Computed properties of Bi7SbTe12 (R3m)

Bi7SbTe12 was built from Bi2Te3 (R-3m) by replacing 12.5% of the Bi by Sb in an ordered pattern.

The geometry is from PBE+D3(BJ) (VASP, 450 eV cutoff) under symmetry constraints. Single-point runs followed with the hybrid HSE06 (VASP). Values from the machine-learned potential PET-OMat-S+D3(BJ) follow a separate relaxation.

Computing times, on virtual CPUs of a shared server
Method | k-points | One run
PBE+D3(BJ) (VASP) | 3×3×3 | 5.9 min on 2 CPUs
HSE06 (VASP) | 2×2×2 | 8.5 min on 6 CPUs
PET-OMat-S+D3(BJ) | n/a | under 1 s on 1 CPU
One run is the wall time to compute the 20-atom cell from scratch, at fixed geometry with those k-points, plus any analysis of its bands, orbitals and charges, which differs between methods.

Spin-orbit coupling is left out of the properties listed below, though the crystal holds Bi, Sb and Te.

data_Bi7SbTe12
_symmetry_space_group_name_H-M 'R3m'
_symmetry_Int_Tables_number 160
_cell_length_a 8.743
_cell_length_b 8.743
_cell_length_c 30.208
_cell_angle_alpha 90
_cell_angle_beta 90
_cell_angle_gamma 120
loop_
_atom_site_label
_atom_site_fract_x
_atom_site_fract_y
_atom_site_fract_z
Te1 0.0019 0.501 0.2093
Te2 0 0 0.2076
Te3 0.0042 0.5021 0.0008
Te4 0 0 0.9996
Te5 0.1703 0.3406 0.1236
Te6 0 0 0.7913
Sb1 0 0 0.401
Bi1 0.3347 0.1673 0.0665
Bi2 0.333 0.1665 0.266
Bi3 0 0 0.602

Bi has 6 Te at 3.06 to 3.24 Å; Sb has 6 Te at 2.99 to 3.21 Å.

Property | PBE+D3(BJ) | HSE06 | PET-OMat-S+D3(BJ)
Band gap (eV) | 0.21 | 0.51 | n/a
Formation energy (eV/atom) | −0.218 | n/a | −0.212
Volume per atom (Å³) | 33.33 | n/a | 33.60
Bulk modulus (GPa) | n/a | n/a | 39

The PBE+D3(BJ) gap is so narrow that the bands may be crossed or inverted.

At 0 K, PET-OMat-S+D3(BJ) finds no imaginary vibration in a supercell of 80 atoms.